Crystal record: Sc3NiCu2Al3 (P-62m)

This crystal was derived from Zr3RhCu2Al3 (P-62m) by replacing Zr by Sc, then replacing Rh by Ni.

We optimised the atoms and lattice with plane-wave r2SCAN in VASP, keeping the symmetry. We then ran TPSS (VASP) and all-electron WC (FLEUR) on the result.

Computing times, on virtual CPUs of a shared Intel Xeon server
Method | k-points | One run
r2SCAN (VASP) | 5×5×8 | not given
WC (FLEUR) | 5×5×8 | 9.4 min on 2 CPUs
TPSS (VASP) | 5×5×8 | not given
MS-B86bl (VASP) | 5×5×8 | not given
PBEsol+DMFT (w2dynamics) | 12×6×6 | not given
One run is the wall time to compute the 9-atom cell from scratch, at fixed geometry with those k-points, plus any analysis of its bands, orbitals and charges, which differs between methods. DMFT's k-points and times are for primitive cells, which can have fewer atoms, and one run covers its bands and all the iterations of its loop.

The properties listed below are for a state with no moment on Ni. The density of states is a broadened average over interpolated bands, and can be 20% or more from the value at the Fermi level itself.

The crystal is hexagonal (P-62m). Its primitive cell in POSCAR format:
Sc3NiCu2Al3
1.0
6.9851 0 0
-3.4926 6.0493 0
0 0 3.461
Al Cu Sc Ni
3 2 3 1
Direct
0 0.2473 0.5
0.2473 0 0.5
0.7527 0.7527 0.5
0.6667 0.3333 0.5
0.3333 0.6667 0.5
0 0.5921 0
0.5921 0 0
0.4079 0.4079 0
0 0 0

Property | Method and value
Formation energy (eV/atom) | r2SCAN gives −0.563
Volume per atom (Å³) | r2SCAN gives 16.25
Density of states at E_F (states/eV per atom) | r2SCAN gives 0.51, TPSS gives 0.58, WC gives 0.58

It has no band gap in r2SCAN. The machine-learned potential MACE-MPA-0 has no result, as it relaxes the crystal to another structure. Dynamical mean-field theory (PBEsol+DMFT in w2dynamics; U = 8.5 eV and J = 0.93 eV on Ni d) describes the paramagnet at 600 K. Such results depend on U and J. The paramagnet is a Fermi liquid. It has a mass enhancement of 1.0 and no large unscreened d moment.